Relaxed structures: AgCl

In strained AgCl, one Ag atom in 16 was replaced by Zn or Cd. All runs used one cell of 32 atoms, in which the atoms and the lattice normal to the strained plane relaxed.

AgCl (R-3m), under -3% of biaxial strain in the (111) plane, relaxed in PBE (VASP):
{"group": "R-3m", "cell": {"a": 3.845, "c": 10.142}, "sites": [["Ag", "3a", 0, 0, 0], ["Cl", "3b", 0, 0, 0.5]]}

Zn substituting for Ag in AgCl (R-3m), under -3% of biaxial strain in the (111) plane, 1 in 16, relaxed in PBE (VASP):
{"group": "R-3", "cell": {"a": 15.379, "c": 10.272}, "sites": [["Ag", "9d", 0, 0.5, 0.5], ["Ag", "18f", 0.0033, 0.2563, 0.5028], ["Ag", "18f", 0.0723, 0.9071, 0.1696], ["Cl", "3a", 0, 0, 0], ["Cl", "9e", 0, 0.5, 0], ["Cl", "18f", 0.0122, 0.7591, 0.9755], ["Cl", "18f", 0.0762, 0.1527, 0.645], ["Zn", "3b", 0, 0, 0.5]]}

Cd substituting for Ag in AgCl (R-3m), under -3% of biaxial strain in the (111) plane, 1 in 16, relaxed in PBE (VASP):
{"group": "R-3", "cell": {"a": 15.379, "c": 10.331}, "sites": [["Ag", "9e", 0, 0.5, 0], ["Ag", "18f", 0.0044, 0.7465, 0.0039], ["Ag", "18f", 0.0749, 0.1668, 0.6668], ["Cd", "3a", 0, 0, 0], ["Cl", "3b", 0, 0, 0.5], ["Cl", "9d", 0, 0.5, 0.5], ["Cl", "18f", 0.0072, 0.2512, 0.4789], ["Cl", "18f", 0.0805, 0.918, 0.1564]]}
